Relaxed structures: BaO2

In BaO2, every Ba atom was replaced by Ca or Sr. Each began in the structure of BaO2, and the atoms and the lattice relaxed within its symmetry.

CaO2 (I4/mmm), unstable to distortion according to a learned potential, relaxed in PBEsol (VASP):
{"group": "I4/mmm", "cell": {"a": 3.255, "c": 6.744}, "sites": [["Ca", "2a", 0, 0, 0], ["O", "4e", 0, 0, 0.389]]}

CaO2 (I4/mmm), unstable to distortion according to a learned potential, relaxed in optB88-vdW (SIESTA):
{"group": "I4/mmm", "cell": {"a": 3.288, "c": 6.852}, "sites": [["Ca", "2a", 0, 0, 0], ["O", "4e", 0, 0, 0.3876]]}

SrO2 (I4/mmm), unstable to distortion according to a learned potential, relaxed in PBEsol (VASP):
{"group": "I4/mmm", "cell": {"a": 3.523, "c": 6.633}, "sites": [["O", "4e", 0, 0, 0.3878], ["Sr", "2a", 0, 0, 0]]}

SrO2 (I4/mmm), unstable to distortion according to a learned potential, relaxed in optB88-vdW (SIESTA):
{"group": "I4/mmm", "cell": {"a": 3.555, "c": 6.781}, "sites": [["O", "4e", 0, 0, 0.3869], ["Sr", "2a", 0, 0, 0]]}

SrO2 (I4/mmm), held on the lattice of BaO2, relaxed in PBEsol (VASP):
{"group": "I4/mmm", "cell": {"a": 3.773, "c": 6.752}, "sites": [["O", "4e", 0, 0, 0.3891], ["Sr", "2a", 0, 0, 0]]}

SrO2 (I4/mmm), held on the lattice of BaO2, relaxed in optB88-vdW (SIESTA):
{"group": "I4/mmm", "cell": {"a": 3.826, "c": 6.925}, "sites": [["O", "4e", 0, 0, 0.3884], ["Sr", "2a", 0, 0, 0]]}
